Relaxed structures: Y2In2AlN5

Biaxial strain was applied to Y2In2AlN5 in the (0001) plane. Positive strain is tensile. Indices refer to the conventional cell of the ordered crystal (R-3m). The atoms and the rest of the lattice relaxed, so that the only stress is the imposed one.

Y2In2AlN5 (R-3m), +1% biaxial strain in the (0001) plane, relaxed in PBEsol (VASP):
{"group": "R-3m", "cell": {"a": 3.335, "c": 39.177}, "sites": [["Al", "3a", 0, 0, 0], ["In", "6c", 0, 0, 0.2008], ["N", "3b", 0, 0, 0.5], ["N", "6c", 0, 0, 0.0985], ["N", "6c", 0, 0, 0.3051], ["Y", "6c", 0, 0, 0.3971]]}

Y2In2AlN5 (R-3m), +2% biaxial strain in the (0001) plane, relaxed in PBEsol (VASP):
{"group": "R-3m", "cell": {"a": 3.368, "c": 38.955}, "sites": [["Al", "3a", 0, 0, 0], ["In", "6c", 0, 0, 0.2008], ["N", "3b", 0, 0, 0.5], ["N", "6c", 0, 0, 0.0984], ["N", "6c", 0, 0, 0.305], ["Y", "6c", 0, 0, 0.3972]]}

Y2In2AlN5 (R-3m), +3% biaxial strain in the (0001) plane, relaxed in PBEsol (VASP):
{"group": "R-3m", "cell": {"a": 3.401, "c": 38.73}, "sites": [["Al", "3a", 0, 0, 0], ["In", "6c", 0, 0, 0.2008], ["N", "3b", 0, 0, 0.5], ["N", "6c", 0, 0, 0.0983], ["N", "6c", 0, 0, 0.3049], ["Y", "6c", 0, 0, 0.3972]]}

Y2In2AlN5 (R-3m), +3% biaxial strain in the (0001) plane, other dimensions held, relaxed in PBEsol (VASP):
{"group": "R-3m", "cell": {"a": 3.401, "c": 39.399}, "sites": [["Al", "3a", 0, 0, 0], ["In", "6c", 0, 0, 0.2008], ["N", "3b", 0, 0, 0.5], ["N", "6c", 0, 0, 0.0983], ["N", "6c", 0, 0, 0.3048], ["Y", "6c", 0, 0, 0.3972]]}
